Relaxed structures: ScAlN2

Hydrostatic pressure was applied to ScAlN2. The atoms and the lattice relaxed at each pressure.

ScAlN2 (R-3m), relaxed in LAK (VASP):
{"group": "R-3m", "cell": {"a": 3.054, "c": 14.836}, "sites": [["Al", "3b", 0, 0, 0.5], ["N", "6c", 0, 0, 0.2427], ["Sc", "3a", 0, 0, 0]]}

ScAlN2 (R-3m), at 4 GPa, relaxed in r2SCAN (VASP):
{"group": "R-3m", "cell": {"a": 3.023, "c": 14.692}, "sites": [["Al", "3b", 0, 0, 0.5], ["N", "6c", 0, 0, 0.2429], ["Sc", "3a", 0, 0, 0]]}

ScAlN2 (R-3m), at 4 GPa, relaxed in PBEsol (Quantum ESPRESSO):
{"group": "R-3m", "cell": {"a": 3.015, "c": 14.599}, "sites": [["Al", "3b", 0, 0, 0.5], ["N", "6c", 0, 0, 0.2437], ["Sc", "3a", 0, 0, 0]]}

ScAlN2 (R-3m), at 4 GPa, relaxed in LAK (VASP):
{"group": "R-3m", "cell": {"a": 3.037, "c": 14.755}, "sites": [["Al", "3b", 0, 0, 0.5], ["N", "6c", 0, 0, 0.2426], ["Sc", "3a", 0, 0, 0]]}

ScAlN2 (R-3m), at 8 GPa, relaxed in r2SCAN (VASP):
{"group": "R-3m", "cell": {"a": 3.008, "c": 14.619}, "sites": [["Al", "3b", 0, 0, 0.5], ["N", "6c", 0, 0, 0.2428], ["Sc", "3a", 0, 0, 0]]}

ScAlN2 (R-3m), at 8 GPa, relaxed in PBEsol (Quantum ESPRESSO):
{"group": "R-3m", "cell": {"a": 3.0, "c": 14.523}, "sites": [["Al", "3b", 0, 0, 0.5], ["N", "6c", 0, 0, 0.2436], ["Sc", "3a", 0, 0, 0]]}

ScAlN2 (R-3m), at 8 GPa, relaxed in LAK (VASP):
{"group": "R-3m", "cell": {"a": 3.022, "c": 14.681}, "sites": [["Al", "3b", 0, 0, 0.5], ["N", "6c", 0, 0, 0.2425], ["Sc", "3a", 0, 0, 0]]}

ScAlN2 (R-3m), at 12 GPa, relaxed in r2SCAN (VASP):
{"group": "R-3m", "cell": {"a": 2.993, "c": 14.551}, "sites": [["Al", "3b", 0, 0, 0.5], ["N", "6c", 0, 0, 0.2428], ["Sc", "3a", 0, 0, 0]]}

ScAlN2 (R-3m), at 12 GPa, relaxed in LAK (VASP):
{"group": "R-3m", "cell": {"a": 3.008, "c": 14.613}, "sites": [["Al", "3b", 0, 0, 0.5], ["N", "6c", 0, 0, 0.2425], ["Sc", "3a", 0, 0, 0]]}

ScAlN2 (R-3m), at 16 GPa, relaxed in r2SCAN (VASP):
{"group": "R-3m", "cell": {"a": 2.979, "c": 14.486}, "sites": [["Al", "3b", 0, 0, 0.5], ["N", "6c", 0, 0, 0.2427], ["Sc", "3a", 0, 0, 0]]}

ScAlN2 (R-3m), at 16 GPa, relaxed in PBEsol (Quantum ESPRESSO):
{"group": "R-3m", "cell": {"a": 2.971, "c": 14.386}, "sites": [["Al", "3b", 0, 0, 0.5], ["N", "6c", 0, 0, 0.2435], ["Sc", "3a", 0, 0, 0]]}

ScAlN2 (R-3m), at 16 GPa, relaxed in LAK (VASP):
{"group": "R-3m", "cell": {"a": 2.994, "c": 14.549}, "sites": [["Al", "3b", 0, 0, 0.5], ["N", "6c", 0, 0, 0.2424], ["Sc", "3a", 0, 0, 0]]}
